Crystal record: V3Nb3CN5 (Cm)

This crystal was built from Ta3Nb3CN5 (Cm; itself made from NbN by substitution) by replacing Ta by V.

The geometry is from PBEsol (VASP, 520 eV cutoff) under symmetry constraints. Values from the machine-learned potential PET-OMAD-S follow a separate relaxation.

Computing times, on virtual CPUs of a shared server
Method | k-points | One run
PBEsol (VASP) | 10×10×4 | 2.8 min on 4 CPUs
r2SCAN (VASP) | 10×10×4 | 4.2 min on 8 CPUs
PET-OMAD-S | n/a | under 1 s on 1 CPU
One run is the wall time to compute the 12-atom cell from scratch, at fixed geometry with those k-points, plus any analysis of its bands, orbitals and charges, which differs between methods.

The density of states is a broadened average over interpolated bands, and can be 20% or more from the value at the Fermi level itself. The formation energy's elemental references include diamond-cubic C.

data_V3Nb3CN5
_symmetry_space_group_name_H-M 'Cm'
_symmetry_Int_Tables_number 8
_cell_length_a 11.671
_cell_length_b 2.887
_cell_length_c 7.291
_cell_angle_alpha 90
_cell_angle_beta 111.59
_cell_angle_gamma 90
loop_
_atom_site_label
_atom_site_fract_x
_atom_site_fract_y
_atom_site_fract_z
C1 0.4997 0 0.4992
N1 0.173 0 0.8306
N2 0.9958 0 0.9954
N3 0.8319 0 0.1653
N4 0.6701 0 0.3454
N5 0.3296 0 0.6642
Nb1 0.1955 0 0.1445
Nb2 0.4711 0 0.1967
Nb3 0.5272 0 0.7989
V1 0.8038 0 0.8513
V2 0.8627 0 0.4756
V3 0.1397 0 0.533

Formation energy (eV/atom): PBEsol gives −1.143, PET-OMAD-S gives −1.141
Volume per atom (Å³): PBEsol gives 9.52, PET-OMAD-S gives 9.51
Bulk modulus (GPa): PET-OMAD-S gives 306
Density of states within 0.4 eV of E_F (states/eV per atom): PBEsol gives 0.41

It has no band gap in PBEsol, and the states at the Fermi level are mainly V d and Nb d.

At 0 K, PET-OMAD-S finds no imaginary vibration in a supercell of 24 atoms.